Crystal record: FeRuVO6 (P42nm)

The starting structure is that of FeVSbO6 (P42nm), with Sb replaced by Ru.

Method
VASP relaxed the atoms and the lattice in PBE+U, with PBE PAW potentials (O, V_pv, Fe_pv, Ru_pv), a 520 eV cutoff, Gaussian smearing of 0.05 eV, U = 3.25 eV on V d, U = 5.3 eV on Fe d and 5×5×3 k-points along the computed cell's own vectors. r2SCAN was run once at that geometry, with no U, from the same starting spins. The spins are collinear and spin–orbit coupling is left out, so no moment has an orbital part. An atom's moment is the part within a sphere round it, so the atoms' moments needn't add up to the cell's. In a test, such moments on V to Ni lay typically 0.2 to 0.4 μB from measured ordered moments. In a test, a search of spin orders like the one below ended with antiparallel spins for three in four known antiferromagnets, and with parallel ones for seven in eight ferromagnets.

Computing times, on virtual CPUs of a shared Intel Xeon server
Method | k-points | Work | Runs | Total CPU time
PBE+U (VASP) | 5×5×3 | 1 cell of 18 atoms, relaxed | 8 | 6.3 h
r2SCAN (VASP) | 5×5×3 | 1 cell of 18 atoms, fixed geometry | 1 | 20 min
A total includes any relaxation, mostly from another method's geometry, and further runs for band edges, spin states, other properties or references, whose cells and meshes can differ.

In a metal, r2SCAN tends to overstate moments. The PBE+U formation energy is against the pure elements, each relaxed by the same method but with no U on V or Fe. It includes the fitted corrections of Wang et al. (2021) that the Materials Project uses: −0.687 eV for each O, −1.700 eV for each V and −2.256 eV for each Fe. In a test on known compounds, such values lay typically 0.05 eV per atom from measured enthalpies, and over 0.18 in one case of ten. It doesn't show whether the crystal is stable against other compounds.

Structure
The crystal is tetragonal, P42nm (No. 102), with a = 4.579 Å, c = 9.113 Å. These and the sites are of the conventional cell, and the computed one has 18 atoms.

Element | Site | Position | Spin moment in PBE+U (μB) | Spin moment in r2SCAN (μB)
O | 4c | 0.1913, 0.1913, 0.6680 | −0.08 | 0.15
O | 4c | 0.2029, 0.2029, 0.9959 | −0.05 | 0.16
O | 4c | 0.2000, 0.2000, 0.3372 | −0.03 | 0.16
V | 2a | 0, 0, 0.4984 | 0.98 | 0.84
Fe | 2a | 0, 0, 0.1675 | 4.21 | 4.05
Ru | 2a | 0, 0, 0.8321 | −1.65 | 1.74

Results
Property | Method and value
Net spin moment of the 18-atom cell | PBE+U gives 6.31 μB, r2SCAN gives 15.78 μB
Formation energy | PBE+U gives −1.837 eV/atom
Volume | PBE+U gives 10.62 Å³ per atom

In PBE+U the state given has antiparallel spins that don't cancel, and no gap or one of under 0.1 eV. Its spins started with sizes of 3 μB on V, 5 μB on Fe and 2 μB on Ru. The crystal was first relaxed from a start with parallel spins, and two other patterns of signs were then tried at that geometry. The first state is the one given. The nearest other had antiparallel spins that cancel, and lay 9 meV per atom of Fe, Ru or V above it. So small a difference leaves the true order open. The relaxation kept the symmetry of the atoms and their starting spins. Any distortions of under 0.02 Å were then averaged out. r2SCAN reached another spin state than PBE+U did.